Co5Ru2 (C2/m)

This crystal was derived from Co5Ni2 (C2/m) by replacing Ni by Ru.

VASP relaxed the cell in PBEsol, with PBE PAW potentials (Co, Ru_pv), a 500 eV cutoff, Gaussian smearing of 0.1 eV. That geometry also served for r2SCAN (VASP). A copy was also relaxed with the machine-learned potential SevenNet-0.

Computing times, on virtual CPUs of a shared Intel Xeon server
Method | k-points | One run
PBEsol (VASP) | 12×12×7 | not given
r2SCAN (VASP) | 12×12×7 | not given
SevenNet-0 | n/a | under 1 s on 1 CPU
PBEsol+DMFT (w2dynamics) | 10×10×6 | 9.7 min on 16 CPUs
One run is the wall time to compute the 7-atom cell from scratch, at fixed geometry with those k-points, plus any analysis of its bands, orbitals and charges, which differs between methods. DMFT's k-points and times are for primitive cells, which can have fewer atoms, and one run covers its bands and all the iterations of its loop.

The density of states is a broadened average over interpolated bands, and can be 20% or more from the value at the Fermi level itself. Bulk Co5Ru2 was computed with parallel spins. At its relaxed geometry under PBEsol, one antiparallel start ends within 15 meV per magnetic atom, so the true order is left open.

Formation energy (eV/atom): PBEsol gives 0.121, SevenNet-0 gives 0.080
Spin moment per atom (μB): PBEsol gives 0.35, r2SCAN gives 1.53
Volume per atom (Å³): PBEsol gives 10.95, SevenNet-0 gives 11.59
Bulk modulus (GPa): SevenNet-0 gives 217
Density of states at E_F (states/eV per atom): PBEsol gives 1.45, r2SCAN gives 0.98

It has no band gap in PBEsol, and the states at the Fermi level are mainly Co d and Ru d. Dynamical mean-field theory (PBEsol+DMFT in w2dynamics; U = 7.3 eV and J = 0.88 eV on Co d; U = 4.7 eV and J = 0.62 eV on Ru d) describes the paramagnet at 600 K. Such results depend on U and J. The paramagnet is a Fermi liquid. It has a mass enhancement of 1.6 and no large unscreened d moment.

At 0 K, SevenNet-0 finds no imaginary vibration in a supercell of 56 atoms. In PBEsol it is unstable against its elements.

The crystal is monoclinic (C2/m). Its primitive cell in fractional coordinates:
a, b, c = 4.316, 4.316, 5.592 Å; α, β, γ = 96.99°, 96.99°, 47.99°
Co 0 0 0
Co 0.1432 0.1432 0.4251
Co 0.8568 0.8568 0.5749
Co 0.2856 0.2856 0.8578
Co 0.7144 0.7144 0.1422
Ru 0.426 0.426 0.2839
Ru 0.574 0.574 0.7161